Relaxed structures: OsB2

Hydrostatic pressure was applied to OsB2. The atoms and the lattice relaxed at each pressure.

OsB2 (Pmmn), relaxed in LDA (VASP):
{"group": "Pmmn", "origin": 2, "cell": {"a": 2.857, "b": 4.658, "c": 4.057}, "sites": [["B", "4e", 0.25, 0.0558, 0.6378], ["Os", "2a", 0.25, 0.25, 0.1537]]}

OsB2 (Pmmn), relaxed in revTPSS (VASP):
{"group": "Pmmn", "origin": 2, "cell": {"a": 2.857, "b": 4.67, "c": 4.076}, "sites": [["B", "4e", 0.25, 0.0561, 0.6376], ["Os", "2a", 0.25, 0.25, 0.1526]]}

OsB2 (Pmmn), at 1.5 GPa, relaxed in r2SCAN (our DFT code):
{"group": "Pmmn", "origin": 2, "cell": {"a": 2.871, "b": 4.678, "c": 4.069}, "sites": [["B", "4e", 0.25, 0.0556, 0.6386], ["Os", "2a", 0.25, 0.25, 0.1558]]}

OsB2 (Pmmn), at 1.5 GPa, relaxed in PBEsol (our DFT code):
{"group": "Pmmn", "origin": 2, "cell": {"a": 2.858, "b": 4.662, "c": 4.058}, "sites": [["B", "4e", 0.25, 0.0554, 0.6381], ["Os", "2a", 0.25, 0.25, 0.1536]]}

OsB2 (Pmmn), at 1.5 GPa, relaxed in LDA (VASP):
{"group": "Pmmn", "origin": 2, "cell": {"a": 2.852, "b": 4.651, "c": 4.053}, "sites": [["B", "4e", 0.25, 0.0559, 0.6377], ["Os", "2a", 0.25, 0.25, 0.1534]]}

OsB2 (Pmmn), at 1.5 GPa, relaxed in rMS-RPBEl (VASP):
{"group": "Pmmn", "origin": 2, "cell": {"a": 2.868, "b": 4.682, "c": 4.08}, "sites": [["B", "4e", 0.25, 0.0562, 0.6381], ["Os", "2a", 0.25, 0.25, 0.1533]]}

OsB2 (Pmmn), at 1.5 GPa, relaxed in revTPSS (VASP):
{"group": "Pmmn", "origin": 2, "cell": {"a": 2.852, "b": 4.663, "c": 4.071}, "sites": [["B", "4e", 0.25, 0.0561, 0.6375], ["Os", "2a", 0.25, 0.25, 0.1523]]}

OsB2 (Pmmn), at 1.5 GPa, relaxed in HSE06 (our DFT code):
{"group": "Pmmn", "origin": 2, "cell": {"a": 2.851, "b": 4.66, "c": 4.062}, "sites": [["B", "4e", 0.25, 0.0555, 0.6391], ["Os", "2a", 0.25, 0.25, 0.1558]]}

OsB2 (Pmmn), at 3 GPa, relaxed in r2SCAN (our DFT code):
{"group": "Pmmn", "origin": 2, "cell": {"a": 2.866, "b": 4.671, "c": 4.064}, "sites": [["B", "4e", 0.25, 0.0556, 0.6385], ["Os", "2a", 0.25, 0.25, 0.1554]]}

OsB2 (Pmmn), at 3 GPa, relaxed in PBEsol (our DFT code):
{"group": "Pmmn", "origin": 2, "cell": {"a": 2.853, "b": 4.655, "c": 4.053}, "sites": [["B", "4e", 0.25, 0.0555, 0.638], ["Os", "2a", 0.25, 0.25, 0.1533]]}

OsB2 (Pmmn), at 3 GPa, relaxed in LDA (VASP):
{"group": "Pmmn", "origin": 2, "cell": {"a": 2.848, "b": 4.644, "c": 4.048}, "sites": [["B", "4e", 0.25, 0.056, 0.6376], ["Os", "2a", 0.25, 0.25, 0.153]]}

OsB2 (Pmmn), at 3 GPa, relaxed in rMS-RPBEl (VASP):
{"group": "Pmmn", "origin": 2, "cell": {"a": 2.862, "b": 4.674, "c": 4.075}, "sites": [["B", "4e", 0.25, 0.0563, 0.6379], ["Os", "2a", 0.25, 0.25, 0.153]]}

OsB2 (Pmmn), at 3 GPa, relaxed in revTPSS (VASP):
{"group": "Pmmn", "origin": 2, "cell": {"a": 2.847, "b": 4.656, "c": 4.067}, "sites": [["B", "4e", 0.25, 0.0562, 0.6374], ["Os", "2a", 0.25, 0.25, 0.152]]}

OsB2 (Pmmn), at 3 GPa, relaxed in HSE06 (our DFT code):
{"group": "Pmmn", "origin": 2, "cell": {"a": 2.846, "b": 4.653, "c": 4.057}, "sites": [["B", "4e", 0.25, 0.0555, 0.639], ["Os", "2a", 0.25, 0.25, 0.1555]]}

OsB2 (Pmmn), at 6 GPa, relaxed in r2SCAN (our DFT code):
{"group": "Pmmn", "origin": 2, "cell": {"a": 2.857, "b": 4.657, "c": 4.054}, "sites": [["B", "4e", 0.25, 0.0557, 0.6382], ["Os", "2a", 0.25, 0.25, 0.1547]]}

OsB2 (Pmmn), at 6 GPa, relaxed in PBEsol (our DFT code):
{"group": "Pmmn", "origin": 2, "cell": {"a": 2.843, "b": 4.641, "c": 4.044}, "sites": [["B", "4e", 0.25, 0.0556, 0.6378], ["Os", "2a", 0.25, 0.25, 0.1527]]}

OsB2 (Pmmn), at 6 GPa, relaxed in LDA (VASP):
{"group": "Pmmn", "origin": 2, "cell": {"a": 2.838, "b": 4.631, "c": 4.039}, "sites": [["B", "4e", 0.25, 0.0561, 0.6373], ["Os", "2a", 0.25, 0.25, 0.1524]]}

OsB2 (Pmmn), at 6 GPa, relaxed in rMS-RPBEl (VASP):
{"group": "Pmmn", "origin": 2, "cell": {"a": 2.853, "b": 4.66, "c": 4.065}, "sites": [["B", "4e", 0.25, 0.0564, 0.6377], ["Os", "2a", 0.25, 0.25, 0.1524]]}

OsB2 (Pmmn), at 6 GPa, relaxed in revTPSS (VASP):
{"group": "Pmmn", "origin": 2, "cell": {"a": 2.838, "b": 4.642, "c": 4.058}, "sites": [["B", "4e", 0.25, 0.0563, 0.6371], ["Os", "2a", 0.25, 0.25, 0.1514]]}

OsB2 (Pmmn), at 6 GPa, relaxed in HSE06 (our DFT code):
{"group": "Pmmn", "origin": 2, "cell": {"a": 2.836, "b": 4.64, "c": 4.048}, "sites": [["B", "4e", 0.25, 0.0556, 0.6387], ["Os", "2a", 0.25, 0.25, 0.1549]]}
